Relaxed structures: V2O3

Hydrostatic pressure was applied to V2O3. The atoms and the lattice relaxed at each pressure.

V2O3 (R-3m), unstable to distortion according to a learned potential, relaxed in PBEsol (VASP):
{"group": "R-3m", "cell": {"a": 6.019, "c": 8.666}, "sites": [["O", "9d", 0, 0.5, 0.5], ["V", "6c", 0, 0, 0.1335]]}

V2O3 (R-3m), unstable to distortion according to a learned potential, relaxed in PBE (SIESTA):
{"group": "R-3m", "cell": {"a": 6.069, "c": 8.684}, "sites": [["O", "9d", 0, 0.5, 0.5], ["V", "6c", 0, 0, 0.1351]]}

V2O3 (R-3m), at 2 GPa, relaxed in PBEsol (VASP):
{"group": "R-3m", "cell": {"a": 6.03, "c": 8.206}, "sites": [["O", "9d", 0, 0.5, 0.5], ["V", "6c", 0, 0, 0.1382]]}

V2O3 (R-3m), at 2 GPa, relaxed in PBE (SIESTA):
{"group": "R-3m", "cell": {"a": 6.08, "c": 8.21}, "sites": [["O", "9d", 0, 0.5, 0.5], ["V", "6c", 0, 0, 0.1401]]}

V2O3 (R-3m), at 4 GPa, relaxed in PBEsol (VASP):
{"group": "R-3m", "cell": {"a": 6.04, "c": 7.762}, "sites": [["O", "9d", 0, 0.5, 0.5], ["V", "6c", 0, 0, 0.144]]}

V2O3 (R-3m), at 4 GPa, relaxed in PBE (SIESTA):
{"group": "R-3m", "cell": {"a": 6.088, "c": 7.762}, "sites": [["O", "9d", 0, 0.5, 0.5], ["V", "6c", 0, 0, 0.1459]]}

V2O3 (R-3m), at 8 GPa, relaxed in PBEsol (VASP):
{"group": "R-3m", "cell": {"a": 6.048, "c": 6.996}, "sites": [["O", "9d", 0, 0.5, 0.5], ["V", "6c", 0, 0, 0.1568]]}

V2O3 (R-3m), at 8 GPa, relaxed in PBE (SIESTA):
{"group": "R-3m", "cell": {"a": 6.091, "c": 7.062}, "sites": [["O", "9d", 0, 0.5, 0.5], ["V", "6c", 0, 0, 0.1575]]}
